Relaxed structures: Ga2BiSbO8

Films of Ga2BiSbO8 were cut with (010) or (100) faces. Each has the bulk's composition, and bare surfaces. Indices refer to the conventional cell of the ordered crystal (Cmmm). The in-plane lattice was held at the bulk's, and all atoms relaxed.

The (010) surface of Ga2BiSbO8 (Cmmm), 10.0 Å film, relaxed in r2SCAN:
36
Lattice="6.2884 0 0 0 6.4623 0 0 0 22.3228" pbc="T T F"
O 1.66 3.231 6.493
O 4.629 3.231 6.493
O 3.144 1.208 7.726
Bi 0 3.231 7.711
O 3.144 5.254 7.726
O 0 1.148 7.751
Sb 3.144 3.231 7.77
O 0 5.314 7.751
Ga 1.606 0 7.941
Ga 4.682 0 7.941
O 1.647 3.231 9.157
O 4.641 3.231 9.157
O 1.652 0 9.847
O 4.636 0 9.847
Bi 0 0 11.161
Sb 3.144 0 11.161
O 0 2.034 11.161
O 3.144 1.955 11.161
Ga 1.62 3.231 11.161
Ga 4.668 3.231 11.161
O 0 4.429 11.161
O 3.144 4.507 11.161
O 1.652 0 12.476
O 4.636 0 12.476
O 1.647 3.231 13.166
O 4.641 3.231 13.166
Ga 1.606 0 14.382
Ga 4.682 0 14.382
O 0 1.148 14.571
O 3.144 1.208 14.596
Bi 0 3.231 14.611
Sb 3.144 3.231 14.553
O 0 5.314 14.571
O 3.144 5.254 14.596
O 1.66 3.231 15.83
O 4.629 3.231 15.83

The (010) surface of Ga2BiSbO8 (Cmmm), 10.0 Å film, relaxed in PBEsol:
36
Lattice="6.3134 0 0 0 6.4761 0 0 0 22.3228" pbc="T T F"
O 1.665 3.238 6.474
O 4.649 3.238 6.474
O 0 1.145 7.733
O 3.157 1.204 7.708
Bi 0 3.238 7.707
O 0 5.331 7.733
O 3.157 5.272 7.708
Sb 3.157 3.238 7.76
Ga 1.612 0 7.929
Ga 4.701 0 7.929
O 1.652 3.238 9.153
O 4.662 3.238 9.153
O 1.657 0 9.841
O 4.657 0 9.841
Bi 0 0 11.161
Sb 3.157 0 11.161
O 0 2.046 11.161
O 3.157 1.966 11.161
Ga 1.625 3.238 11.161
Ga 4.689 3.238 11.161
O 0 4.43 11.161
O 3.157 4.51 11.161
O 1.657 0 12.482
O 4.657 0 12.482
O 1.652 3.238 13.169
O 4.662 3.238 13.169
Ga 1.612 0 14.393
Ga 4.701 0 14.393
O 0 1.145 14.59
O 3.157 1.204 14.615
Bi 0 3.238 14.616
Sb 3.157 3.238 14.563
O 0 5.331 14.59
O 3.157 5.272 14.615
O 1.665 3.238 15.848
O 4.649 3.238 15.848

The (100) surface of Ga2BiSbO8 (Cmmm), 9.7 Å film, relaxed in r2SCAN:
36
Lattice="6.2884 0 0 0 6.635 0 0 0 21.9891" pbc="T T F"
O 3.144 0 6.49
O 0 0 6.611
O 1.723 2.031 7.449
O 4.565 2.031 7.449
O 1.723 4.604 7.449
O 4.565 4.604 7.449
Ga 1.614 0 7.584
Ga 4.674 0 7.584
Bi 0 3.317 7.714
Sb 3.144 3.317 7.867
O 0 0 8.939
O 3.144 0 9.024
O 3.144 3.317 9.749
O 0 3.317 9.761
Bi 0 0 10.995
Sb 3.144 0 10.995
O 1.663 1.369 10.995
O 4.625 1.369 10.995
Ga 1.571 3.317 10.995
Ga 4.717 3.317 10.995
O 1.663 5.266 10.995
O 4.625 5.266 10.995
O 0 3.317 12.228
O 3.144 3.317 12.24
O 0 0 13.05
O 3.144 0 12.965
Sb 3.144 3.317 14.122
Bi 0 3.317 14.276
Ga 1.614 0 14.405
Ga 4.674 0 14.405
O 1.723 2.031 14.54
O 4.565 2.031 14.54
O 1.723 4.604 14.54
O 4.565 4.604 14.54
O 0 0 15.379
O 3.144 0 15.499

The (100) surface of Ga2BiSbO8 (Cmmm), 9.7 Å film, relaxed in PBEsol:
36
Lattice="6.3134 0 0 0 6.6568 0 0 0 21.9891" pbc="T T F"
O 3.157 0 6.494
O 0 0 6.594
O 1.724 2.035 7.409
O 4.59 2.035 7.409
O 1.724 4.622 7.409
O 4.59 4.622 7.409
Ga 1.613 0 7.594
Ga 4.7 0 7.594
Bi 0 3.328 7.713
Sb 3.157 3.328 7.846
O 0 0 8.928
O 3.157 0 9.012
O 3.157 3.328 9.744
O 0 3.328 9.768
Bi 0 0 10.995
Sb 3.157 0 10.995
O 1.671 1.377 10.995
O 4.643 1.377 10.995
Ga 1.579 3.328 10.995
Ga 4.735 3.328 10.995
O 1.671 5.28 10.995
O 4.643 5.28 10.995
O 0 3.328 12.221
O 3.157 3.328 12.245
O 3.157 0 12.977
O 0 0 13.061
Sb 3.157 3.328 14.143
Bi 0 3.328 14.276
Ga 1.613 0 14.395
Ga 4.7 0 14.395
O 1.724 2.035 14.58
O 4.59 2.035 14.58
O 1.724 4.622 14.58
O 4.59 4.622 14.58
O 0 0 15.395
O 3.157 0 15.495
